Trigonal Sc8AsP3S4 from first principles

Sc8AsP3S4 was modelled from Sc2AsSe (R-3m) by replacing 75% of the As by P in an ordered pattern, then replacing Se by S.

Method
We optimised the atoms and lattice with plane-wave r2SCAN in our DFT code, keeping the symmetry. For comparison we relaxed it with the hybrid HSE06 (our DFT code) and PBEsol (our DFT code).

Computing times, on virtual CPUs of a shared AMD EPYC server
Method | k-points | One run
r2SCAN (our DFT code) | 6×6×6 | 87 s on 1 CPU
r2SCAN (VASP) | 6×6×6 | not given
PBEsol (our DFT code) | 6×6×6 | 51 s on 1 CPU
MS0 (VASP) | 6×6×6 | not given
r2SCAN+SOC (our DFT code) | 6×6×6 | 1.9 min on 2 CPUs
HSE06 (our DFT code) | 6×6×6 | 81 s on 12 CPUs
HISS (our DFT code) | 6×6×6 | 49 s on 12 CPUs
One run is the wall time to compute the 16-atom cell from scratch, at fixed geometry with those k-points, plus any analysis of its bands, orbitals and charges, which differs between methods.

The formation energy's elemental references include orthorhombic P and the S8 molecule. HSE06 tends to make a metal's bands too wide and its moments too large, so a GGA is often nearer to measurement. The density of states is a broadened average over interpolated bands, and can be 20% or more from the value at the Fermi level itself.

Properties
Formation energy (eV/atom): r2SCAN gives −1.971, HSE06 gives −1.913, PBEsol gives −1.817
Volume per atom (Å³): r2SCAN gives 18.51, HSE06 gives 18.32, PBEsol gives 17.83
Bulk modulus (GPa): PBEsol gives 103
Density of states within 0.4 eV of E_F (states/eV per atom): r2SCAN gives 0.37, HSE06 gives 0.30, PBEsol gives 0.36
Shear modulus (GPa): PBEsol gives 69
Debye temperature from elasticity (K): PBEsol gives 535

It has no band gap in r2SCAN, and the states at the Fermi level are mainly Sc d. It has none in HSE06 or HISS either.

Stability
At 0 K, PBEsol finds no imaginary vibration at the zone centre.

Structure
data_Sc8AsP3S4
_symmetry_space_group_name_H-M 'R-3m'
_symmetry_Int_Tables_number 166
_cell_length_a 7.475
_cell_length_b 7.475
_cell_length_c 18.362
_cell_angle_alpha 90
_cell_angle_beta 90
_cell_angle_gamma 120
loop_
_atom_site_label
_atom_site_fract_x
_atom_site_fract_y
_atom_site_fract_z
Sc1 0.1694 0.3388 0.0812
Sc2 0 0 0.2534
P1 0 0.5 0
As1 0 0 0
S1 0 0 0.5
S2 0 0.5 0.5